Hexagonal LuScSe2 from first principles

This crystal was modelled from ScSe (P63/mmc) by making a 2 + 2 superlattice of Sc and Lu (0001) planes.

Method
r2SCAN: meta-GGA DFT (VASP), gave the structure
PBEsol: plane-wave DFT (GPAW), relaxed for itself
PET-MAD-S 1.6: machine-learned potential, relaxed for itself

Computing times, on virtual CPUs of a shared Intel Xeon server
Method | k-points | One run
r2SCAN (VASP) | 11×11×3 | not given
r2SCAN (GPAW) | 11×11×3 | 3.5 min on 8 CPUs
PBEsol (GPAW) | 11×11×3 | 2.1 min on 4 CPUs
SCAN (VASP) | 11×11×3 | not given
MS-PBEl (VASP) | 11×11×3 | not given
PET-MAD-S 1.6 | n/a | under 1 s on 1 CPU
One run is the wall time to compute the 8-atom cell from scratch, at fixed geometry with those k-points, plus any analysis of its bands, orbitals and charges, which differs between methods.

The density of states is a broadened average over interpolated bands, and can be 20% or more from the value at the Fermi level itself.

Properties
Property | Method and value
Formation energy (eV/atom) | r2SCAN gives −1.816, PBEsol gives −1.677, PET-MAD-S 1.6 gives −1.824
Volume per atom (Å³) | r2SCAN gives 21.39, PBEsol gives 20.59, PET-MAD-S 1.6 gives 21.36
Bulk modulus (GPa) | PET-MAD-S 1.6 gives 87
Density of states within 0.4 eV of E_F (states/eV per atom) | r2SCAN gives 0.43, PBEsol gives 0.42

It has no band gap in r2SCAN, and the states at the Fermi level are mainly Sc d and Lu d.

Stability
At 0 K, PET-MAD-S 1.6 finds no imaginary vibration in a supercell of 32 atoms.

Structure
data_LuScSe2
_symmetry_space_group_name_H-M 'P-6m2'
_symmetry_Int_Tables_number 187
_cell_length_a 3.863
_cell_length_b 3.863
_cell_length_c 13.241
_cell_angle_alpha 90
_cell_angle_beta 90
_cell_angle_gamma 120
loop_
_atom_site_label
_atom_site_fract_x
_atom_site_fract_y
_atom_site_fract_z
Lu1 0.6667 0.3333 0.363
Sc1 0.3333 0.6667 0.1285
Se1 0 0 0.2414
Se2 0.6667 0.3333 0
Se3 0.3333 0.6667 0.5